Relaxed structures: TaNb3Ni4

Superlattices of TaNb3Ni4 and TaNb3Co4 were built with (110) interfaces. Each has n planes of Ni and then n of Co, and n was varied. Indices refer to the conventional cell of the ordered crystal (I4mm). On the tetragonal axes of the simpler crystal in which Nb and Ta aren't told apart, (110) is of the type {100}. Each stands free: its atoms and lattice relaxed, so the two kinds of layer share one in-plane lattice. The two pure crystals are given unstrained, in the same structure.

TaNb3Ni4 (I4mm), relaxed in r2SCAN+rVV10:
{"group": "I4mm", "cell": {"a": 4.445, "c": 11.525}, "sites": [["Nb", "2a", 0, 0, 0.1698], ["Nb", "4b", 0, 0.5, 0.3302], ["Ni", "2a", 0, 0, 0.4429], ["Ni", "2a", 0, 0, 0.9421], ["Ni", "4b", 0, 0.5, 0.058], ["Ta", "2a", 0, 0, 0.6688]]}

TaNb3Ni4 (I4mm), relaxed in HSE06:
{"group": "I4mm", "cell": {"a": 4.449, "c": 11.523}, "sites": [["Nb", "2a", 0, 0, 0.1699], ["Nb", "4b", 0, 0.5, 0.3304], ["Ni", "2a", 0, 0, 0.442], ["Ni", "2a", 0, 0, 0.9414], ["Ni", "4b", 0, 0.5, 0.0586], ["Ta", "2a", 0, 0, 0.6687]]}

TaNb3Ni4 (I4mm), relaxed in HISS:
{"group": "I4mm", "cell": {"a": 4.437, "c": 11.491}, "sites": [["Nb", "2a", 0, 0, 0.1694], ["Nb", "4b", 0, 0.5, 0.3309], ["Ni", "2a", 0, 0, 0.4419], ["Ni", "2a", 0, 0, 0.9413], ["Ni", "4b", 0, 0.5, 0.0587], ["Ta", "2a", 0, 0, 0.6681]]}

TaNb3Co2Ni2 (I4mm), 1 + 1 superlattice, relaxed in PBEsol:
{"group": "I4mm", "cell": {"a": 4.422, "c": 11.427}, "sites": [["Co", "4b", 0, 0.5, 0.4392], ["Nb", "2a", 0, 0, 0.8306], ["Nb", "4b", 0, 0.5, 0.1701], ["Ni", "2a", 0, 0, 0.0596], ["Ni", "2a", 0, 0, 0.5596], ["Ta", "2a", 0, 0, 0.3318]]}

TaNb3Co2Ni2 (I4mm), 1 + 1 superlattice, relaxed in r2SCAN+rVV10:
{"group": "I4mm", "cell": {"a": 4.428, "c": 11.494}, "sites": [["Co", "4b", 0, 0.5, 0.4396], ["Nb", "2a", 0, 0, 0.3308], ["Nb", "4b", 0, 0.5, 0.1695], ["Ni", "2a", 0, 0, 0.0593], ["Ni", "2a", 0, 0, 0.5595], ["Ta", "2a", 0, 0, 0.8323]]}

TaNb3Co2Ni2 (I4mm), 1 + 1 superlattice, relaxed in HSE06:
{"group": "I4mm", "cell": {"a": 4.4, "c": 11.658}, "sites": [["Co", "4b", 0, 0.5, 0.4405], ["Nb", "2a", 0, 0, 0.3305], ["Nb", "4b", 0, 0.5, 0.1689], ["Ni", "2a", 0, 0, 0.0594], ["Ni", "2a", 0, 0, 0.5596], ["Ta", "2a", 0, 0, 0.8318]]}

TaNb3Co2Ni2 (I4mm), 1 + 1 superlattice, relaxed in HISS:
{"group": "I4mm", "cell": {"a": 4.392, "c": 11.67}, "sites": [["Co", "4b", 0, 0.5, 0.4421], ["Nb", "2a", 0, 0, 0.3302], ["Nb", "4b", 0, 0.5, 0.1679], ["Ni", "2a", 0, 0, 0.0592], ["Ni", "2a", 0, 0, 0.5596], ["Ta", "2a", 0, 0, 0.8312]]}

TaNb3Co2Ni2 (Cm), 2 + 2 superlattice, relaxed in PBEsol:
{"group": "Cm", "cell": {"a": 11.417, "b": 6.246, "c": 6.273, "beta": 90.15}, "sites": [["Co", "2a", 0.4369, 0.5, 0.5036], ["Co", "2a", 0.4372, 0, 0.5048], ["Co", "4b", 0.0629, 0.25, 0.2461], ["Nb", "2a", 0.1666, 0, 0.4949], ["Nb", "2a", 0.1728, 0.5, 0.0039], ["Nb", "4b", 0.3276, 0.2499, 0.7461], ["Nb", "4b", 0.3338, 0.2499, 0.2552], ["Ni", "2a", 0.4413, 0, 0.9962], ["Ni", "2a", 0.4416, 0.5, 0.9958], ["Ni", "4b", 0.059, 0.2499, 0.7537], ["Ta", "2a", 0.1656, 0.5, 0.4945], ["Ta", "2a", 0.1716, 0, 0.0043]]}

TaNb3Co2Ni2 (Cm), 2 + 2 superlattice, relaxed in r2SCAN+rVV10:
{"group": "Cm", "cell": {"a": 11.482, "b": 6.244, "c": 6.293, "beta": 90.15}, "sites": [["Co", "2a", 0.0627, 0, 0.4958], ["Co", "2a", 0.0632, 0.5, 0.497], ["Co", "4b", 0.437, 0.25, 0.7533], ["Nb", "2a", 0.3278, 0.5, 0.9961], ["Nb", "2a", 0.3337, 0, 0.505], ["Nb", "4b", 0.1661, 0.2499, 0.7449], ["Nb", "4b", 0.172, 0.2499, 0.2539], ["Ni", "2a", 0.0579, 0.5, 0.004], ["Ni", "2a", 0.0585, 0, 0.0035], ["Ni", "4b", 0.4412, 0.2499, 0.2466], ["Ta", "2a", 0.329, 0, 0.9956], ["Ta", "2a", 0.3348, 0.5, 0.5054]]}

TaNb3Co2Ni2 (Cm), 2 + 2 superlattice, relaxed in HSE06:
{"group": "Cm", "cell": {"a": 11.601, "b": 6.18, "c": 6.298, "beta": 90.06}, "sites": [["Co", "2a", 0.4358, 0.5, 0.5002], ["Co", "2a", 0.4365, 0, 0.5003], ["Co", "4b", 0.0637, 0.2493, 0.2499], ["Nb", "2a", 0.1666, 0, 0.4945], ["Nb", "2a", 0.1711, 0.5, 0.0049], ["Nb", "4b", 0.3294, 0.2497, 0.7452], ["Nb", "4b", 0.3338, 0.2499, 0.2554], ["Ni", "2a", 0.4418, 0, 0.9989], ["Ni", "2a", 0.4418, 0.5, 0.9978], ["Ni", "4b", 0.0586, 0.25, 0.7515], ["Ta", "2a", 0.1655, 0.5, 0.4945], ["Ta", "2a", 0.1698, 0, 0.0049]]}

TaNb3Co4 (I4mm), relaxed in PBEsol:
{"group": "I4mm", "cell": {"a": 4.425, "c": 11.325}, "sites": [["Co", "2a", 0, 0, 0.4359], ["Co", "2a", 0, 0, 0.9354], ["Co", "4b", 0, 0.5, 0.0644], ["Nb", "2a", 0, 0, 0.1687], ["Nb", "4b", 0, 0.5, 0.3317], ["Ta", "2a", 0, 0, 0.6679]]}

TaNb3Co4 (I4mm), relaxed in r2SCAN+rVV10:
{"group": "I4mm", "cell": {"a": 4.437, "c": 11.37}, "sites": [["Co", "2a", 0, 0, 0.4358], ["Co", "2a", 0, 0, 0.9351], ["Co", "4b", 0, 0.5, 0.0647], ["Nb", "2a", 0, 0, 0.1682], ["Nb", "4b", 0, 0.5, 0.3321], ["Ta", "2a", 0, 0, 0.6674]]}

TaNb3Co4 (I4mm), relaxed in HSE06:
{"group": "I4mm", "cell": {"a": 4.416, "c": 11.45}, "sites": [["Co", "2a", 0, 0, 0.434], ["Co", "2a", 0, 0, 0.9336], ["Co", "4b", 0, 0.5, 0.066], ["Nb", "2a", 0, 0, 0.1669], ["Nb", "4b", 0, 0.5, 0.3336], ["Ta", "2a", 0, 0, 0.6663]]}

TaNb3Co4 (I4mm), relaxed in HISS:
{"group": "I4mm", "cell": {"a": 4.345, "c": 11.913}, "sites": [["Co", "2a", 0, 0, 0.441], ["Co", "2a", 0, 0, 0.9399], ["Co", "4b", 0, 0.5, 0.0603], ["Nb", "2a", 0, 0, 0.1691], ["Nb", "4b", 0, 0.5, 0.3306], ["Ta", "2a", 0, 0, 0.6682]]}
